Relaxed structures: LaCoO3

Hydrostatic pressure was applied to LaCoO3. The atoms and the lattice relaxed at each pressure.

LaCoO3 (Pm-3m), spin-polarized, unstable to distortion according to a learned potential, relaxed in PBEsol (VASP):
{"group": "Pm-3m", "cell": {"a": 3.777}, "sites": [["Co", "1a", 0, 0, 0], ["La", "1b", 0.5, 0.5, 0.5], ["O", "3d", 0, 0, 0.5]]}

LaCoO3 (Pm-3m), at 1.5 GPa, spin-polarized, relaxed in PBEsol (VASP):
{"group": "Pm-3m", "cell": {"a": 3.768}, "sites": [["Co", "1a", 0, 0, 0], ["La", "1b", 0.5, 0.5, 0.5], ["O", "3d", 0, 0, 0.5]]}

LaCoO3 (Pm-3m), at 3 GPa, spin-polarized, relaxed in PBEsol (VASP):
{"group": "Pm-3m", "cell": {"a": 3.76}, "sites": [["Co", "1a", 0, 0, 0], ["La", "1b", 0.5, 0.5, 0.5], ["O", "3d", 0, 0, 0.5]]}

LaCoO3 (Pm-3m), at 6 GPa, spin-polarized, relaxed in PBEsol (VASP):
{"group": "Pm-3m", "cell": {"a": 3.744}, "sites": [["Co", "1a", 0, 0, 0], ["La", "1b", 0.5, 0.5, 0.5], ["O", "3d", 0, 0, 0.5]]}
